Ca2MnCr3O9 (P21/m)

The starting structure is that of CaRhO3 (P21/m), with the Ca on one of its sites replaced by Mn, and Rh replaced by Cr.

VASP relaxed the atoms and the lattice in PBE+U, with PBE PAW potentials (O, Ca_pv, Cr_pv, Mn_pv), a 520 eV cutoff, Gaussian smearing of 0.05 eV, U = 3.7 eV on Cr d, U = 3.9 eV on Mn d and 3×8×2 k-points along the computed cell's own vectors. r2SCAN was run once at that geometry, with no U, from the same starting spins. Its potential for Cr has the 3p shell in the core. The spins are collinear and spin–orbit coupling is left out, so no moment has an orbital part. An atom's moment is the part within a sphere round it, so the atoms' moments needn't add up to the cell's. In a test, such moments on V to Ni lay typically 0.2 to 0.4 μB from measured ordered moments. In a test, a search of spin orders like the one below ended with antiparallel spins for three in four known antiferromagnets, and with parallel ones for seven in eight ferromagnets.

Computing times, on virtual CPUs of a shared Intel Xeon server
Method | k-points | Work | Runs | Total CPU time
PBE+U (VASP) | 3×8×2 | 1 cell of 30 atoms, relaxed | 7 | 15 h
r2SCAN (VASP) | 3×8×2 | 1 cell of 30 atoms, fixed geometry | 1 | 2.8 h
A total includes any relaxation, mostly from another method's geometry, and further runs for band edges, spin states, other properties or references, whose cells and meshes can differ.

In a metal, r2SCAN tends to overstate moments. The PBE+U formation energy is against the pure elements, each relaxed by the same method but with no U on Cr or Mn. It includes the fitted corrections of Wang et al. (2021) that the Materials Project uses: −0.687 eV for each O, −1.999 eV for each Cr and −1.668 eV for each Mn. In a test on known compounds, such values lay typically 0.05 eV per atom from measured enthalpies, and over 0.18 in one case of ten. It doesn't show whether the crystal is stable against other compounds.

Net spin moment of the 30-atom cell: PBE+U gives 22.00 μB, r2SCAN gives 22.00 μB
Formation energy: PBE+U gives −2.402 eV/atom
Volume: PBE+U gives 10.74 Å³ per atom

In PBE+U the state given has parallel spins, and no gap or one of under 0.1 eV. Its spins started with sizes of 4 μB on Cr and 5 μB on Mn. The crystal was first relaxed from a start with parallel spins, and two other patterns of signs were then tried at that geometry. The first state is the one given. The nearest other had antiparallel spins that don't cancel, with a net moment of 6.00 μB for this cell, and lay 76 meV per atom of Cr or Mn above it. An order that wasn't tried may lie lower. The relaxation kept the symmetry of the atoms and their starting spins. Any distortions of under 0.02 Å were then averaged out.

The crystal is monoclinic, P21/m (No. 11), with a = 8.986 Å, b = 2.995 Å, c = 12.450 Å, β = 106.0°. These and the sites are of the conventional cell, and the computed one has 30 atoms.

Element | Site | Position | Spin moment in PBE+U (μB) | Spin moment in r2SCAN (μB)
O | 2e | 0.1321, 3/4, 0.1806 | −0.08 | −0.10
O | 2e | 0.2212, 1/4, 0.3966 | −0.04 | −0.02
O | 2e | 0.1337, 3/4, 0.5536 | −0.04 | −0.04
O | 2e | 0.5744, 1/4, 0.4322 | −0.05 | −0.08
O | 2e | 0.3243, 1/4, 0.7139 | −0.11 | −0.10
O | 2e | 0.4216, 1/4, 0.1609 | −0.16 | −0.08
O | 2e | 0.8883, 1/4, 0.2084 | −0.12 | −0.08
O | 2e | 0.6190, 3/4, 0.0644 | −0.05 | 0.02
O | 2e | 0.1155, 1/4, 0.9889 | −0.04 | −0.02
Ca | 2e | 0.3744, 3/4, 0.3336 | 0.01 | 0.02
Ca | 2e | 0.0084, 3/4, 0.3554 | 0.00 | 0.01
Cr | 2e | 0.2785, 1/4, 0.5533 | 2.17 | 2.17
Cr | 2e | 0.0074, 1/4, 0.1088 | 2.29 | 2.30
Cr | 2e | 0.6627, 1/4, 0.1862 | 2.90 | 2.75
Mn | 2e | 0.3558, 3/4, 0.0514 | 4.12 | 4.02